Relaxed structures: Ba2YInSe5

In Ba2YInSe5, a fraction x of the In atoms was replaced by Sc. Every composition used one cell of 18 atoms with 2 of these sites, and the atoms and the lattice relaxed.

Ba4Y2ScInSe10 (Cm), relaxed in PBEsol (Quantum ESPRESSO):
{"group": "Cm", "cell": {"a": 17.888, "b": 4.28, "c": 13.387, "beta": 91.15}, "sites": [["Ba", "2a", 0.1104, 0, 0.1848], ["Ba", "2a", 0.1402, 0, 0.8032], ["Ba", "2a", 0.3603, 0.5, 0.3109], ["Ba", "2a", 0.387, 0.5, 0.6858], ["In", "2a", 0.0359, 0.5, 0.4454], ["Sc", "2a", 0.4728, 0, 0.9481], ["Se", "2a", 0.0085, 0.5, 0.7666], ["Se", "2a", 0.0506, 0, 0.5563], ["Se", "2a", 0.1282, 0.5, 0.9953], ["Se", "2a", 0.1824, 0.5, 0.3695], ["Se", "2a", 0.2113, 0.5, 0.6505], ["Se", "2a", 0.2856, 0, 0.1523], ["Se", "2a", 0.3234, 0, 0.8762], ["Se", "2a", 0.3648, 0, 0.4996], ["Se", "2a", 0.449, 0.5, 0.0505], ["Se", "2a", 0.4888, 0, 0.2658], ["Y", "2a", 0.2114, 0, 0.5115], ["Y", "2a", 0.2892, 0.5, 0.0141]]}

Ba2YScSe5 (Cmc21), relaxed in PBEsol (Quantum ESPRESSO):
{"group": "Cmc2_1", "cell": {"a": 4.315, "b": 17.562, "c": 13.479}, "sites": [["Ba", "4a", 0, 0.1073, 0.1855], ["Ba", "4a", 0, 0.1423, 0.8029], ["Sc", "4a", 0, 0.4727, 0.9503], ["Se", "4a", 0, 0.0517, 0.5505], ["Se", "4a", 0, 0.284, 0.1501], ["Se", "4a", 0, 0.3235, 0.8765], ["Se", "4a", 0, 0.3729, 0.4954], ["Se", "4a", 0, 0.4891, 0.2694], ["Y", "4a", 0, 0.2118, 0.5125]]}
